Relaxed structures from a DFT study of interstitial Al in SnO (P4/nmm)

They can include metastable forms and reference structures, such as a clean host or a free molecule. Learned potentials proposed many of the starting structures, and made any amorphous part.

A periodic cell (AlO24Sn24, charge +3), relaxed in r2SCAN+rVV10:
49
Lattice="7.5891 -3.7946 4.7668 3.7946 7.5891 -4.7668 -3.7946 7.5891 4.7668" pbc="T T T"
Sn 6.614 6.281 -1.163
Sn 2.878 6.565 -1.193
Sn 2.84 10.49 -1.172
Sn 2.816 2.746 -1.024
O 1.014 6.598 -0.071
O 2.97 8.513 -0.099
O 4.838 2.712 -0.014
O 0.787 2.869 0.004
O 2.859 4.627 0.003
O 6.679 4.576 -0.019
O 4.821 6.49 -0.021
O 8.383 6.658 -0.026
O 1.032 10.4 0.014
O 0.807 14.349 0.03
O 2.725 1.03 0.554
Sn 4.81 8.542 0.973
Sn 0.49 1.002 1.105
Sn 0.906 4.781 1.129
Sn 1.057 8.505 1.138
Sn 0.934 12.334 1.101
Sn 5.107 0.972 1.183
Sn 4.725 4.651 1.155
Sn 8.506 4.683 1.161
Al 2.774 1.011 2.381
Sn 6.613 10.407 3.505
Sn 6.539 -0.843 3.58
Sn 6.639 2.89 3.626
Sn 2.788 3.289 3.645
Sn 6.718 6.555 3.565
Sn 2.928 6.717 3.582
Sn 2.946 10.318 3.57
Sn -1.001 6.802 3.732
O 2.728 1.02 4.219
O 6.463 -2.764 4.615
O 6.746 8.487 4.634
O 4.62 2.985 4.703
O -1.006 4.891 4.723
O 4.856 6.618 4.713
O 6.53 1.037 4.806
O 0.941 3.022 4.755
O 6.71 4.686 4.827
O 2.787 4.95 4.834
O 0.947 6.824 4.767
O 3.028 8.497 4.834
O 4.836 10.357 4.782
Sn 4.606 1.012 5.787
Sn 0.87 4.874 5.924
Sn 4.969 8.487 5.917
Sn 4.813 4.814 5.967

A periodic cell (AlO24Sn24, charge +1), relaxed in r2SCAN+rVV10:
49
Lattice="7.5891 -3.7946 4.7668 3.7946 7.5891 -4.7668 -3.7946 7.5891 4.7668" pbc="T T T"
Sn 2.916 10.445 -1.212
Sn 2.872 6.496 -0.989
Sn 6.609 6.578 -1.05
O 0.998 10.443 -0.245
O 2.85 8.531 0.001
O 6.615 8.515 0.032
O 4.751 10.454 0.048
Al 2.826 2.82 0.071
O 6.596 4.706 0.149
O 10.47 4.734 0.127
O 0.947 6.605 0.09
O 8.537 6.602 0.052
O 0.947 14.268 0.087
O 4.726 6.602 0.17
O 1.001 2.826 0.45
O 4.665 2.817 0.414
O 2.833 4.657 0.422
O 2.839 0.992 0.452
Sn 0.912 8.591 0.982
Sn 0.918 12.293 0.989
Sn 8.553 4.711 1.202
Sn 4.716 8.565 1.2
Sn 0.854 0.835 1.435
Sn 4.847 0.845 1.423
Sn 0.845 4.83 1.418
Sn 4.806 4.795 1.421
Sn -0.978 10.422 2.308
Sn 6.676 6.667 3.402
Sn 6.688 10.566 3.545
Sn 6.705 2.724 3.573
Sn 2.738 6.71 3.576
Sn 2.819 2.818 3.661
Sn 6.764 -0.967 3.798
Sn -0.949 6.79 3.77
Sn 2.7 10.453 3.752
O 6.665 4.681 4.484
O 4.709 6.689 4.48
O 6.686 8.624 4.477
O 4.745 2.825 4.726
O 2.838 4.781 4.729
O 4.758 10.461 4.689
O -0.948 4.769 4.769
O 6.659 0.929 4.883
O 0.942 6.676 4.879
O 2.827 8.555 4.854
Sn 4.795 4.789 5.681
Sn 4.839 8.538 5.714
Sn 4.72 0.944 5.949
Sn 0.943 4.748 5.957

A periodic cell (AlO24Sn24, charge -1), relaxed in r2SCAN+rVV10:
49
Lattice="7.5891 -3.7946 4.7668 3.7946 7.5891 -4.7668 -3.7946 7.5891 4.7668" pbc="T T T"
Sn 2.882 10.456 -1.232
Sn 6.616 6.625 -1.091
Sn 2.854 6.451 -0.999
O 1.043 10.483 -0.181
O 8.485 2.868 0.019
O 2.819 8.49 -0.049
O 4.682 10.406 0.048
Al 2.855 2.808 0.065
O 10.408 4.734 0.104
O 6.598 4.759 0.117
O 0.964 6.578 0.116
O 4.712 6.593 0.135
O 8.546 6.645 0.06
O 6.575 8.54 0.092
O 1.007 2.795 0.421
O 4.706 2.82 0.449
O 2.879 0.996 0.484
O 2.851 4.632 0.48
Sn 0.927 8.602 1.028
Sn 0.982 12.379 1.121
Sn 8.534 4.743 1.207
Sn 4.671 8.552 1.201
Sn 0.859 0.797 1.375
Sn 4.868 0.82 1.421
Sn 0.845 4.809 1.415
Sn 4.827 4.817 1.426
Sn -0.921 10.447 2.326
Sn 6.677 6.681 3.533
Sn 6.636 10.537 3.514
Sn 6.705 2.745 3.566
Sn 2.787 2.799 3.643
Sn 2.771 6.668 3.579
Sn -0.935 6.842 3.671
Sn 6.779 -0.984 3.766
Sn 2.705 10.455 3.769
O 4.754 2.745 4.589
O 6.69 4.654 4.56
O -0.885 4.815 4.612
O 4.69 6.64 4.557
O 6.673 8.662 4.572
O 2.752 4.738 4.667
O -2.85 6.773 4.659
O 6.692 0.915 4.843
O 0.959 6.718 4.847
O 2.848 8.539 4.837
Sn 4.832 8.506 5.793
Sn 4.731 0.984 5.919
Sn 4.798 4.737 5.876
Sn 0.906 4.759 5.873

A periodic cell (AlO24Sn24, charge -3), relaxed in r2SCAN+rVV10:
49
Lattice="7.5891 -3.7946 4.7668 3.7946 7.5891 -4.7668 -3.7946 7.5891 4.7668" pbc="T T T"
Sn 2.901 10.438 -1.164
Sn 6.567 6.551 -1.118
Sn 2.875 6.387 -1
O 4.354 2.846 -0.733
O 2.917 8.442 -0.105
O 1.068 10.42 -0.13
O 6.527 8.521 0.026
O 6.539 4.552 0.124
O 0.954 6.54 0.075
O 8.347 6.572 0.077
O 4.755 6.5 0.151
O 4.659 10.448 0.163
Al 2.861 2.82 0.272
O 2.818 0.992 0.526
O 2.842 4.654 0.541
O 1.052 2.858 0.626
Sn 8.569 4.732 1.097
Sn 0.966 12.312 1.148
Sn 4.67 8.482 1.19
Sn 0.959 8.58 1.182
Sn 0.813 0.799 1.438
Sn 4.93 0.903 1.525
Sn 4.855 4.718 1.518
Sn 0.832 4.87 1.495
Sn -0.978 10.412 2.409
Sn 2.651 10.482 3.506
Sn 6.72 10.523 3.494
Sn 7.162 -0.918 3.636
Sn 6.707 2.736 3.596
Sn 2.739 2.801 3.644
Sn 2.818 6.749 3.611
Sn 6.648 6.651 3.555
Sn -0.927 6.908 3.734
O 6.643 4.642 4.619
O 6.7 8.622 4.552
O 4.87 10.577 4.593
O 4.691 2.725 4.658
O 2.793 4.733 4.707
O -0.898 4.858 4.701
O 6.75 -2.723 4.766
O -2.869 6.716 4.792
O 4.721 6.72 4.762
O 2.807 8.734 4.799
O 6.677 0.851 4.896
O 0.988 6.775 4.857
Sn 4.732 4.651 5.838
Sn 4.824 8.731 5.832
Sn 4.683 0.863 5.907
Sn 0.918 4.816 5.944

A periodic cell (AlO24Sn24, charge -2, atomic moments summing to 0.6 μB), relaxed in r2SCAN+rVV10:
49
Lattice="7.5891 -3.7946 4.7668 3.7946 7.5891 -4.7668 -3.7946 7.5891 4.7668" pbc="T T T"
Sn 2.879 10.447 -1.242
Sn 2.854 6.425 -1.052
Sn 6.606 6.619 -1.112
O 2.869 8.473 -0.129
O 1.073 10.468 -0.149
O 0.971 6.532 0.037
O 8.538 6.633 0.047
Al 2.853 2.82 0.07
O 10.427 4.738 0.079
O 6.594 4.757 0.097
O 4.713 6.569 0.118
O 6.566 8.523 0.095
O 4.677 10.408 0.053
O 1.007 2.804 0.432
O 2.881 1.011 0.498
O 4.706 2.837 0.453
O 2.855 4.636 0.504
Sn 0.978 8.567 1.095
Sn 8.535 4.72 1.17
Sn 4.645 8.528 1.178
Sn 0.989 12.363 1.154
Sn 0.86 0.797 1.381
Sn 4.887 0.84 1.402
Sn 0.848 4.832 1.407
Sn 4.837 4.817 1.438
Sn -0.911 10.469 2.326
Sn 6.644 10.521 3.497
Sn 6.677 2.767 3.573
Sn 2.785 6.654 3.577
Sn 6.676 6.67 3.602
Sn 2.799 2.813 3.67
Sn -0.94 6.849 3.662
Sn 2.688 10.459 3.715
Sn 6.791 -0.97 3.761
O 4.729 2.735 4.645
O 6.693 4.643 4.624
O -0.877 4.816 4.596
O 4.678 6.65 4.604
O 6.678 8.677 4.604
O 2.732 4.73 4.698
O -2.836 6.782 4.669
O 4.692 10.506 4.675
O 6.672 0.91 4.847
O 0.946 6.716 4.843
O 2.801 8.554 4.76
Sn 4.804 8.556 5.838
Sn 4.724 0.964 5.936
Sn 0.892 4.76 5.878
Sn 4.813 4.766 5.94

A periodic cell (AlO24Sn24, atomic moments summing to 0.6 μB), relaxed in r2SCAN+rVV10:
49
Lattice="7.5891 -3.7946 4.7668 3.7946 7.5891 -4.7668 -3.7946 7.5891 4.7668" pbc="T T T"
Sn 2.901 10.44 -1.227
Sn 6.618 6.592 -1.073
Sn 2.856 6.474 -0.989
O 1.03 10.463 -0.203
O 2.836 8.508 -0.019
O 4.719 10.418 0.047
Al 2.837 2.822 0.073
O 6.607 4.729 0.138
O 10.444 4.726 0.102
O 0.946 6.599 0.106
O 4.724 6.59 0.145
O 8.549 6.615 0.059
O 6.597 8.515 0.056
O 0.999 2.815 0.439
O 4.681 2.827 0.436
O 2.856 0.999 0.464
O 2.833 4.653 0.46
Sn 0.918 8.6 1.016
Sn 0.98 12.349 1.049
Sn 8.553 4.72 1.206
Sn 4.696 8.549 1.2
Sn 0.855 0.811 1.393
Sn 4.855 0.841 1.422
Sn 0.834 4.825 1.417
Sn 4.822 4.808 1.424
Sn -0.948 10.446 2.324
Sn 6.676 6.675 3.491
Sn 6.658 10.538 3.524
Sn 6.7 2.746 3.574
Sn 2.796 2.799 3.648
Sn 2.753 6.702 3.577
Sn -0.927 6.824 3.712
Sn 6.774 -0.975 3.782
Sn 2.705 10.454 3.765
O 6.668 4.673 4.538
O 4.691 6.669 4.528
O 6.684 8.639 4.54
O 4.738 2.787 4.656
O -0.899 4.792 4.673
O 2.781 4.76 4.675
O -2.837 6.721 4.74
O 4.729 10.454 4.734
O 6.671 0.928 4.86
O 0.952 6.706 4.867
O 2.833 8.555 4.853
Sn 4.762 4.752 5.77
Sn 4.834 8.521 5.76
Sn 4.725 0.959 5.929
Sn 0.928 4.751 5.907

A periodic cell (AlO24Sn24, charge +2, atomic moments summing to 0.7 μB), relaxed in r2SCAN+rVV10:
49
Lattice="7.5891 -3.7946 4.7668 3.7946 7.5891 -4.7668 -3.7946 7.5891 4.7668" pbc="T T T"
Sn 2.909 10.453 -1.219
Sn 6.62 6.583 -1.067
Sn 2.867 6.5 -0.986
O 0.974 10.444 -0.242
O 8.54 6.606 0.04
O 2.835 8.534 0.001
O 6.626 8.534 0.006
O 2.823 12.361 0.02
O 6.609 4.695 0.126
O 10.464 4.735 0.122
O 0.944 6.629 0.106
O 4.729 6.608 0.148
O 0.926 14.242 0.122
Al 2.817 2.814 0.188
O 4.661 2.802 0.406
O 2.826 4.657 0.42
O 2.816 0.985 0.474
O 0.992 2.831 0.469
Sn 0.911 8.604 0.962
Sn 0.905 12.274 0.983
Sn 8.551 4.715 1.2
Sn 4.725 8.574 1.177
Sn 4.854 0.826 1.429
Sn 0.825 4.846 1.425
Sn 4.825 4.807 1.401
Sn 0.823 0.823 1.452
Sn -1.001 10.401 2.389
Sn 6.69 6.671 3.333
Sn 6.711 2.733 3.57
Sn 2.737 6.709 3.578
Sn 6.692 10.557 3.555
Sn 2.826 2.831 3.654
Sn 6.761 -0.964 3.8
Sn -0.966 6.786 3.793
Sn 2.709 10.434 3.761
O 6.677 4.715 4.47
O 4.747 6.685 4.457
O 6.689 8.587 4.473
O 4.759 2.858 4.72
O 2.861 4.792 4.737
O 4.765 10.428 4.705
O 0.957 2.878 4.79
O 6.661 0.94 4.875
O 0.933 6.674 4.873
O 2.856 8.535 4.882
Sn 4.813 4.805 5.641
Sn 4.855 8.516 5.688
Sn 4.722 0.95 5.936
Sn 0.941 4.747 5.955

A periodic cell (AlO50Sn50, charge +2, atomic moments summing to 0.7 μB), relaxed in r2SCAN+rVV10:
101
Lattice="0 -11.3837 4.7668 -7.5891 3.7946 9.5336 -11.3837 3.7946 -4.7668" pbc="T T T"
Sn -12.286 -1.011 -1.11
Sn -12.337 2.831 -1.136
Sn -8.555 2.817 -1.134
Sn -8.547 -1.067 -1.001
O -2.834 -0.973 -0.002
O -12.313 0.908 -0.007
O -8.555 0.91 0.008
O -4.762 0.907 0.034
O -14.207 2.847 0.039
O -10.45 2.842 0.026
Al -8.54 -4.76 0.142
O -12.306 -2.884 0.105
O -4.753 -2.861 0.131
O -10.425 -0.997 0.119
O -6.658 -0.991 0.104
O -8.54 -6.585 0.431
O -10.374 -4.765 0.387
O -6.707 -4.753 0.398
O -8.538 -2.931 0.402
Sn -14.21 0.926 1.134
Sn -2.793 -2.857 1.181
Sn -2.87 0.92 1.189
Sn -10.438 0.96 1.183
Sn -6.664 0.956 1.185
Sn -14.222 4.768 1.166
Sn -10.537 -6.745 1.417
Sn -6.539 -6.729 1.433
Sn -10.526 -2.778 1.404
Sn -6.55 -2.757 1.41
Sn -12.254 -0.902 3.508
Sn -16.13 2.956 3.478
Sn -4.729 -8.585 3.625
Sn -4.731 -4.751 3.618
Sn -12.316 -4.749 3.609
Sn -8.519 -0.928 3.641
Sn -4.717 -0.944 3.64
Sn -8.57 2.834 3.576
Sn -12.327 2.89 3.586
Sn -8.554 -4.733 3.679
Sn -0.848 -8.564 3.762
O -14.23 -0.924 4.433
O -16.131 0.974 4.413
O -2.821 -4.781 4.744
O -14.248 -4.705 4.737
O -12.362 -2.793 4.739
O -14.266 2.841 4.717
O -10.45 2.874 4.749
O -6.622 2.882 4.693
O -6.654 -8.563 4.766
O -2.826 -8.572 4.773
O -4.747 -6.675 4.751
O -12.349 -6.622 4.769
O -8.568 -6.64 4.784
O -10.457 -4.711 4.802
O -6.647 -4.746 4.767
O -8.544 -2.832 4.799
O -4.728 -2.849 4.764
O -10.432 -0.91 4.772
O -6.626 -0.918 4.79
O -12.355 0.967 4.75
O -8.534 0.99 4.778
O -4.725 0.965 4.78
O -16.13 4.776 4.757
O -12.371 4.762 4.771
O -0.926 -10.45 4.879
O -18.016 6.657 4.889
Sn -14.295 -2.768 5.642
Sn -14.309 0.909 5.651
Sn -6.651 -6.662 5.893
Sn -2.872 -6.673 5.917
Sn -10.46 -6.642 5.934
Sn -10.461 -2.801 5.931
Sn -6.631 -2.832 5.91
Sn -10.443 0.977 5.92
Sn -6.625 0.989 5.919
Sn -18.006 4.699 5.936
Sn -14.255 4.709 5.947
Sn -16.156 -0.972 7.095
Sn -4.738 -4.729 8.013
Sn -8.644 -4.738 8.233
Sn -4.728 -8.621 8.253
Sn -8.576 -0.915 8.335
Sn -12.4 -4.69 8.437
Sn -12.362 2.802 8.444
Sn -8.498 2.874 8.427
Sn -12.438 -0.95 8.544
Sn -16.131 -4.613 8.55
O -4.739 -6.639 9.178
O -6.656 -4.737 9.157
O -8.536 -6.602 9.484
O -10.471 -4.727 9.506
O -8.526 -2.862 9.465
O -10.432 -0.956 9.53
O -6.623 -0.963 9.465
O -8.499 0.948 9.524
O -14.245 -4.714 9.668
O -12.352 -2.826 9.667
Sn -6.587 -6.569 10.371
Sn -6.584 -2.903 10.38
Sn -10.447 -6.613 10.674
Sn -10.39 -2.85 10.703

A periodic cell (AlO50Sn50, charge +1), relaxed in r2SCAN+rVV10:
101
Lattice="0 -11.3837 4.7668 -7.5891 3.7946 9.5336 -11.3837 3.7946 -4.7668" pbc="T T T"
Sn -12.282 -1.004 -1.113
Sn -12.34 2.83 -1.14
Sn -8.552 2.817 -1.135
Sn -8.545 -1.068 -1.007
Al -8.531 -4.762 0.033
O -2.837 -0.967 -0.005
O -12.311 0.915 -0.003
O -8.553 0.918 0.004
O -4.763 0.904 0.031
O -14.211 2.848 0.038
O -10.447 2.844 0.015
O -12.302 -2.882 0.093
O -4.76 -2.853 0.136
O -10.424 -0.996 0.117
O -6.661 -0.993 0.107
O -8.527 -6.584 0.422
O -10.365 -4.77 0.382
O -6.702 -4.75 0.411
O -8.538 -2.933 0.396
Sn -14.207 0.93 1.144
Sn -14.22 4.775 1.15
Sn -2.798 -2.845 1.183
Sn -2.868 0.919 1.189
Sn -10.433 0.963 1.178
Sn -6.666 0.956 1.178
Sn -10.517 -6.736 1.409
Sn -6.546 -6.721 1.429
Sn -10.513 -2.791 1.393
Sn -6.565 -2.766 1.41
Sn -12.249 -0.902 3.493
Sn -16.127 2.971 3.467
Sn -4.725 -8.581 3.635
Sn -12.304 -4.754 3.595
Sn -4.728 -4.753 3.628
Sn -8.532 -0.929 3.632
Sn -4.72 -0.941 3.64
Sn -8.57 2.835 3.559
Sn -12.325 2.9 3.565
Sn -8.546 -4.727 3.678
Sn -0.839 -8.568 3.757
O -14.199 -0.919 4.423
O -16.128 1.017 4.41
O -14.232 -4.726 4.701
O -12.338 -2.808 4.702
O -12.334 0.976 4.706
O -14.244 2.869 4.689
O -10.45 2.875 4.736
O -6.638 2.86 4.67
O -6.649 -8.557 4.771
O -2.827 -8.574 4.782
O -4.739 -6.668 4.755
O -12.337 -6.63 4.759
O -8.549 -6.64 4.783
O -2.818 -4.773 4.752
O -10.446 -4.72 4.801
O -6.641 -4.74 4.776
O -8.549 -2.826 4.801
O -4.726 -2.844 4.766
O -10.437 -0.911 4.773
O -6.636 -0.918 4.78
O -8.551 0.983 4.762
O -4.731 0.965 4.777
O -16.121 4.774 4.763
O -12.355 4.773 4.758
O -0.921 -10.449 4.882
O -18.01 6.66 4.881
Sn -14.282 -2.777 5.633
Sn -14.292 0.925 5.652
Sn -6.637 -6.656 5.905
Sn -2.864 -6.669 5.918
Sn -10.453 -6.644 5.924
Sn -10.473 -2.801 5.924
Sn -6.632 -2.826 5.912
Sn -10.456 0.985 5.906
Sn -6.64 0.996 5.903
Sn -18.006 4.697 5.922
Sn -14.241 4.707 5.936
Sn -16.134 -0.95 7.018
Sn -4.743 -4.723 8.071
Sn -4.734 -8.623 8.246
Sn -8.646 -4.727 8.227
Sn -8.582 -0.899 8.325
Sn -12.395 -4.681 8.429
Sn -12.367 2.796 8.442
Sn -8.497 2.885 8.424
Sn -16.121 -4.61 8.54
Sn -12.443 -0.941 8.545
O -4.744 -6.67 9.172
O -6.689 -4.73 9.163
O -8.555 -6.61 9.447
O -8.547 -2.838 9.428
O -6.635 -0.931 9.427
O -10.465 -4.719 9.509
O -10.434 -0.935 9.539
O -8.511 0.965 9.523
O -14.234 -4.71 9.666
O -12.349 -2.822 9.664
Sn -6.599 -6.575 10.388
Sn -6.595 -2.88 10.395
Sn -10.433 -6.617 10.656
Sn -10.378 -2.838 10.688

A periodic cell (AlO24Sn24, charge +2, net moment 1 μB), relaxed in HSE06:
49
Lattice="7.5891 -3.7946 4.7668 3.7946 7.5891 -4.7668 -3.7946 7.5891 4.7668" pbc="T T T"
Sn 2.91 10.453 -1.201
Sn 6.624 6.588 -1.052
Sn 2.867 6.501 -0.977
O 0.977 10.446 -0.24
O 8.539 6.607 0.045
O 2.836 8.534 0.004
O 6.628 8.536 0.009
O 2.823 12.362 0.022
O 6.61 4.691 0.121
O 10.464 4.737 0.123
O 0.944 6.631 0.105
O 4.727 6.608 0.146
O 0.93 14.242 0.123
Al 2.814 2.813 0.211
O 4.658 2.801 0.408
O 2.828 4.656 0.421
O 2.813 0.984 0.474
O 0.99 2.832 0.471
Sn 0.915 8.599 0.941
Sn 0.911 12.281 0.966
Sn 8.552 4.716 1.19
Sn 4.727 8.572 1.17
Sn 0.827 0.828 1.439
Sn 4.848 0.831 1.416
Sn 0.829 4.842 1.41
Sn 4.822 4.803 1.386
Sn -1.005 10.399 2.376
Sn 6.69 6.673 3.351
Sn 6.708 2.735 3.583
Sn 2.738 6.706 3.592
Sn 6.692 10.555 3.572
Sn 2.824 2.829 3.663
Sn 6.754 -0.964 3.81
Sn -0.965 6.783 3.799
Sn 2.711 10.432 3.77
O 6.677 4.713 4.468
O 4.746 6.686 4.456
O 6.692 8.59 4.476
O 4.755 2.861 4.724
O 2.863 4.791 4.739
O 4.765 10.426 4.709
O 0.96 2.879 4.795
O 6.66 0.938 4.875
O 0.929 6.674 4.875
O 2.857 8.535 4.883
Sn 4.808 4.801 5.613
Sn 4.851 8.52 5.665
Sn 4.724 0.951 5.927
Sn 0.94 4.748 5.947

A periodic cell (AlO24Sn24, charge +1), relaxed in HSE06:
49
Lattice="7.5891 -3.7946 4.7668 3.7946 7.5891 -4.7668 -3.7946 7.5891 4.7668" pbc="T T T"
Sn 2.919 10.445 -1.196
Sn 2.875 6.5 -0.981
Sn 6.613 6.581 -1.036
O 1.009 10.446 -0.237
O 2.855 8.53 0
O 6.614 8.516 0.03
Al 2.823 2.818 0.091
O 6.598 4.703 0.146
O 10.468 4.739 0.127
O 0.951 6.605 0.087
O 8.535 6.601 0.056
O 4.754 10.454 0.051
O 0.954 14.27 0.085
O 4.727 6.599 0.168
O 0.997 2.827 0.45
O 4.662 2.817 0.415
O 2.834 4.655 0.424
O 2.835 0.991 0.453
Sn 0.923 8.585 0.962
Sn 0.926 12.303 0.973
Sn 8.552 4.712 1.194
Sn 4.718 8.562 1.189
Sn 0.856 0.839 1.419
Sn 4.841 0.848 1.406
Sn 0.847 4.827 1.402
Sn 4.806 4.791 1.409
Sn -0.977 10.42 2.282
Sn 6.675 6.67 3.445
Sn 6.703 2.726 3.588
Sn 2.736 6.709 3.594
Sn 6.688 10.567 3.564
Sn 2.815 2.816 3.667
Sn 6.756 -0.965 3.806
Sn -0.944 6.785 3.776
Sn 2.705 10.45 3.763
O 6.667 4.674 4.491
O 4.699 6.69 4.489
O 6.688 8.633 4.487
O 4.737 2.824 4.723
O 2.835 4.775 4.727
O 4.757 10.464 4.693
O -0.945 4.771 4.769
O 6.657 0.928 4.882
O 0.938 6.676 4.882
O 2.826 8.557 4.855
Sn 4.787 4.781 5.657
Sn 4.832 8.546 5.695
Sn 4.719 0.945 5.934
Sn 0.943 4.748 5.944

A periodic cell (AlO24Sn24, net moment 1 μB), relaxed in HSE06:
49
Lattice="7.5891 -3.7946 4.7668 3.7946 7.5891 -4.7668 -3.7946 7.5891 4.7668" pbc="T T T"
Sn 2.906 10.441 -1.21
Sn 6.617 6.595 -1.059
Sn 2.858 6.476 -0.985
O 1.041 10.469 -0.191
O 2.842 8.501 -0.021
O 4.723 10.413 0.049
Al 2.835 2.822 0.088
O 6.605 4.729 0.136
O 10.442 4.729 0.103
O 0.953 6.596 0.104
O 4.72 6.586 0.143
O 8.545 6.619 0.058
O 6.597 8.516 0.055
O 0.996 2.811 0.437
O 4.681 2.832 0.44
O 2.857 1 0.462
O 2.834 4.652 0.463
Sn 0.932 8.591 0.996
Sn 0.988 12.363 1.035
Sn 8.551 4.725 1.195
Sn 4.699 8.545 1.188
Sn 0.859 0.812 1.379
Sn 4.849 0.846 1.409
Sn 0.839 4.82 1.402
Sn 4.82 4.808 1.416
Sn -0.944 10.445 2.305
Sn 6.675 6.675 3.529
Sn 6.659 10.539 3.54
Sn 6.699 2.745 3.591
Sn 2.751 6.697 3.595
Sn 2.796 2.798 3.65
Sn -0.925 6.821 3.712
Sn 6.766 -0.975 3.791
Sn 2.708 10.455 3.774
O 4.679 6.668 4.543
O 6.67 4.664 4.55
O 6.683 8.649 4.551
O 4.735 2.777 4.65
O -0.891 4.796 4.666
O 2.774 4.751 4.671
O -2.832 6.731 4.729
O 4.724 10.46 4.736
O 6.672 0.922 4.86
O 0.947 6.708 4.87
O 2.829 8.559 4.852
Sn 4.823 8.534 5.742
Sn 4.756 4.742 5.759
Sn 4.724 0.957 5.916
Sn 0.929 4.75 5.891

A periodic cell (AlO24Sn24, charge +3), relaxed in HSE06:
49
Lattice="7.5891 -3.7946 4.7668 3.7946 7.5891 -4.7668 -3.7946 7.5891 4.7668" pbc="T T T"
Sn 2.876 6.566 -1.181
Sn 2.843 10.487 -1.168
Sn 6.617 6.291 -1.145
Sn 2.816 2.746 -1.009
O 1.012 6.592 -0.071
O 2.976 8.512 -0.094
O 4.847 2.716 -0.017
O 0.778 2.866 0.001
O 2.861 4.624 0.004
O 6.687 4.582 -0.026
O 4.824 6.489 -0.019
O 8.385 6.657 -0.024
O 1.039 10.402 0.015
O 0.8 14.353 0.03
O 2.72 1.034 0.559
Sn 4.814 8.544 0.97
Sn 0.497 1.003 1.093
Sn 4.723 4.652 1.145
Sn 0.905 4.775 1.118
Sn 1.053 8.504 1.124
Sn 0.936 12.337 1.094
Sn 5.097 0.97 1.155
Sn 8.512 4.682 1.158
Al 2.772 1.014 2.38
Sn 6.608 10.396 3.515
Sn 6.537 -0.841 3.585
Sn 6.635 2.889 3.639
Sn 6.72 6.561 3.579
Sn 2.931 6.71 3.589
Sn 2.953 10.321 3.575
Sn 2.787 3.284 3.657
Sn -1.003 6.804 3.747
O 2.72 1.025 4.214
O 6.467 -2.763 4.62
O 6.749 8.485 4.642
O 4.613 2.987 4.705
O -1.008 4.892 4.719
O 4.856 6.618 4.713
O 6.523 1.035 4.81
O 0.942 3.027 4.755
O 6.713 4.685 4.82
O 2.784 4.945 4.83
O 0.949 6.818 4.764
O 3.023 8.495 4.833
O 4.835 10.358 4.785
Sn 4.603 1.011 5.782
Sn 0.865 4.874 5.916
Sn 4.968 8.488 5.904
Sn 4.824 4.814 5.953

A periodic cell (AlO24Sn24, charge -1), relaxed in HSE06:
49
Lattice="7.5891 -3.7946 4.7668 3.7946 7.5891 -4.7668 -3.7946 7.5891 4.7668" pbc="T T T"
Sn 2.909 10.469 -1.224
Sn 6.617 6.624 -1.078
Sn 2.838 6.476 -0.991
O 1.087 10.489 -0.151
O 8.467 2.873 0.031
O 8.55 6.653 0.044
O 2.823 8.454 -0.038
Al 2.854 2.815 0.089
O 10.389 4.728 0.092
O 6.612 4.769 0.122
O 0.964 6.579 0.118
O 4.698 6.569 0.118
O 6.559 8.506 0.102
O 4.672 10.361 0.076
O 1.002 2.775 0.408
O 2.895 1.015 0.49
O 4.711 2.849 0.46
O 2.834 4.629 0.498
Sn 0.954 8.571 1.023
Sn 0.967 12.36 1.132
Sn 8.541 4.748 1.198
Sn 4.669 8.526 1.196
Sn 0.874 0.789 1.335
Sn 4.858 0.839 1.405
Sn 0.837 4.798 1.39
Sn 4.826 4.821 1.41
Sn -0.914 10.456 2.342
Sn 6.667 10.541 3.515
Sn 6.674 2.744 3.585
Sn 2.755 6.654 3.598
Sn 6.684 6.689 3.604
Sn 2.78 2.797 3.66
Sn -0.91 6.814 3.654
Sn 6.766 -0.99 3.769
Sn 2.724 10.46 3.789
O 4.74 2.655 4.55
O -0.816 4.823 4.547
O 6.68 4.633 4.599
O 2.651 4.73 4.602
O 4.654 6.645 4.595
O -2.825 6.84 4.582
O 6.679 8.692 4.607
O 6.706 0.896 4.824
O 0.949 6.752 4.849
O 2.839 8.562 4.839
Sn 0.908 4.759 5.845
Sn 4.797 8.539 5.781
Sn 4.733 0.976 5.884
Sn 4.86 4.814 5.921

A periodic cell (AlO24Sn24, charge -3), relaxed in HSE06:
49
Lattice="7.5891 -3.7946 4.7668 3.7946 7.5891 -4.7668 -3.7946 7.5891 4.7668" pbc="T T T"
Sn 6.552 6.55 -1.097
Sn 2.908 10.438 -1.143
Sn 2.884 6.389 -0.998
O 4.336 2.835 -0.758
O 2.942 8.435 -0.119
O 1.087 10.423 -0.107
O 6.523 8.528 0.031
O 6.535 4.532 0.117
O 0.961 6.521 0.061
O 8.31 6.571 0.097
O 4.753 6.496 0.152
O 4.659 10.449 0.168
Al 2.847 2.814 0.252
O 2.812 0.995 0.536
O 2.853 4.643 0.541
O 1.048 2.862 0.625
Sn 8.565 4.729 1.088
Sn 0.972 12.332 1.144
Sn 4.666 8.478 1.178
Sn 0.963 8.57 1.171
Sn 0.809 0.81 1.423
Sn 4.942 0.925 1.505
Sn 4.862 4.701 1.509
Sn 0.84 4.865 1.478
Sn -0.98 10.426 2.377
Sn 2.628 10.476 3.507
Sn 6.722 10.523 3.514
Sn 7.178 -0.914 3.641
Sn 6.715 2.734 3.611
Sn 6.652 6.652 3.602
Sn 2.816 6.75 3.633
Sn 2.733 2.801 3.66
Sn -0.924 6.91 3.751
O 4.689 2.716 4.646
O 6.642 4.625 4.629
O 6.704 8.635 4.569
O 4.89 10.585 4.605
O 2.784 4.726 4.711
O -0.887 4.865 4.695
O 6.748 -2.702 4.767
O -2.868 6.737 4.787
O 4.717 6.72 4.77
O 2.806 8.744 4.785
O 6.679 0.839 4.896
O 0.985 6.777 4.857
Sn 4.731 4.639 5.823
Sn 4.817 8.736 5.818
Sn 4.684 0.861 5.896
Sn 0.91 4.821 5.93
